Pd4In2SnSb (Pm)

Pd4In2SnSb was built from Cu2InSn (P21/m) by relaxing it anew from a structure of space group Pmc21, then replacing 50% of the Sn by Sb in an ordered pattern, then replacing Cu by Pd.

Method
r2SCAN: meta-GGA DFT, gave the structure
HSE06: hybrid DFT, relaxed for itself
PBEsol: plane-wave DFT, relaxed for itself
MACE-MPA-0: machine-learned potential, relaxed for itself

Computing times, on virtual CPUs of a shared AMD EPYC server
Method | k-points | One run
r2SCAN | 10×8×6 | 4 min on 1 CPU
PBEsol | 10×8×6 | 2.8 min on 1 CPU
r2SCAN (second run) | 10×8×6 | 3.1 min on 4 CPUs
HSEsol | 8×7×5 | 3 min on 8 CPUs
HSE06 | 8×7×5 | 3.4 min on 8 CPUs
MACE-MPA-0 | n/a | under 1 s on 1 CPU
PBEsol+DMFT (w2dynamics) | 10×6×6 | not given
One run is the wall time to compute the 8-atom cell from scratch, at fixed geometry with those k-points, plus any analysis of its bands, orbitals and charges, which differs between methods. DMFT's k-points and times are for primitive cells, which can have fewer atoms, and one run covers its bands and all the iterations of its loop.

The cell's proportions changed by 29% as it relaxed. HSE06 tends to make a metal's bands too wide and its moments too large, so a GGA is often nearer to measurement. The density of states is a broadened average over interpolated bands, and can be 20% or more from the value at the Fermi level itself.

Structure
The crystal is monoclinic (Pm). Its primitive cell in extended XYZ format, in Å:
8
Lattice="3.8758 0 0 0 6.4471 0.0065 0 0.003 6.2074" pbc="T T T"
Pd 0 0.375 0.126
Pd 0 6.075 3.234
Pd 1.938 2.811 0.242
Pd 1.938 3.614 3.373
In 0 2.242 2.075
In 0 4.24 5.21
Sb 1.938 1.073 4.466
Sn 1.938 5.367 1.378

Properties
Property | Method and value
Formation energy (eV/atom) | r2SCAN gives −0.521, HSE06 gives −0.666, PBEsol gives −0.515, MACE-MPA-0 gives −0.496
Volume per atom (Å³) | r2SCAN gives 19.39, HSE06 gives 19.30, PBEsol gives 18.84, MACE-MPA-0 gives 19.66
Bulk modulus (GPa) | MACE-MPA-0 gives 74
Density of states at E_F (states/eV per atom) | r2SCAN gives 0.28, HSE06 gives 0.24, PBEsol gives 0.32

It has no band gap in r2SCAN. It has none in HSEsol or HSE06 either. Dynamical mean-field theory (PBEsol+DMFT in w2dynamics; U = 5.1 eV and J = 0.7 eV on Pd d; a static U of 2 eV on Sb p) describes the paramagnet at 600 K. Such results depend on U and J, and some true Mott insulators stay metals. The paramagnet is a Fermi liquid. It has a mass enhancement of 1.0 and no large unscreened d moment.

Stability
At 0 K, MACE-MPA-0 finds no imaginary vibration in a supercell of 64 atoms.